Relaxed structures: In2TeSe

In In2TeSe, every In atom was replaced by Al or Ga. Each began in the structure of In2TeSe, and the atoms and the lattice relaxed within its symmetry.

In2TeSe (P-6m2), relaxed in vdW-DF2 (VASP):
{"group": "P-6m2", "cell": {"a": 4.417, "c": 17.734}, "sites": [["In", "2g", 0, 0, 0.0819], ["In", "2i", "2/3", "1/3", 0.4174], ["Se", "2g", 0, 0, 0.3505], ["Te", "2h", "1/3", "2/3", 0.1643]]}

In2TeSe (P-6m2), relaxed in BLYP+D3(BJ) (SIESTA):
{"group": "P-6m2", "cell": {"a": 4.24, "c": 16.586}, "sites": [["In", "2g", 0, 0, 0.0839], ["In", "2i", "2/3", "1/3", 0.4153], ["Se", "2g", 0, 0, 0.3424], ["Te", "2h", "1/3", "2/3", 0.1729]]}

Al2TeSe (P-6m2), relaxed in rev-vdW-DF2 (VASP):
{"group": "P-6m2", "cell": {"a": 3.935, "c": 16.772}, "sites": [["Al", "2g", 0, 0, 0.0765], ["Al", "2i", "2/3", "1/3", 0.4233], ["Se", "2g", 0, 0, 0.3582], ["Te", "2h", "1/3", "2/3", 0.1581]]}

Al2TeSe (P-6m2), relaxed in vdW-DF2 (VASP):
{"group": "P-6m2", "cell": {"a": 4.073, "c": 17.249}, "sites": [["Al", "2g", 0, 0, 0.0751], ["Al", "2i", "2/3", "1/3", 0.4248], ["Se", "2g", 0, 0, 0.3628], ["Te", "2h", "1/3", "2/3", 0.153]]}

Ga2TeSe (P-6m2), relaxed in rev-vdW-DF2 (VASP):
{"group": "P-6m2", "cell": {"a": 3.96, "c": 16.3}, "sites": [["Ga", "2g", 0, 0, 0.0748], ["Ga", "2i", "2/3", "1/3", 0.4245], ["Se", "2g", 0, 0, 0.3569], ["Te", "2h", "1/3", "2/3", 0.1573]]}

Ga2TeSe (P-6m2), relaxed in r2SCAN+D3(BJ) (VASP):
{"group": "P-6m2", "cell": {"a": 3.92, "c": 16.421}, "sites": [["Ga", "2g", 0, 0, 0.0736], ["Ga", "2i", "2/3", "1/3", 0.4258], ["Se", "2g", 0, 0, 0.36], ["Te", "2h", "1/3", "2/3", 0.1542]]}

Ga2TeSe (P-6m2), relaxed in BLYP+D3(BJ) (SIESTA) (doubtful: it relaxed to a cell whose proportions differ from the given one's by over 8%):
{"group": "P-6m2", "cell": {"a": 3.991, "c": 15.708}, "sites": [["Ga", "2g", 0, 0, 0.0771], ["Ga", "2i", "2/3", "1/3", 0.422], ["Se", "2g", 0, 0, 0.3521], ["Te", "2h", "1/3", "2/3", 0.1627]]}
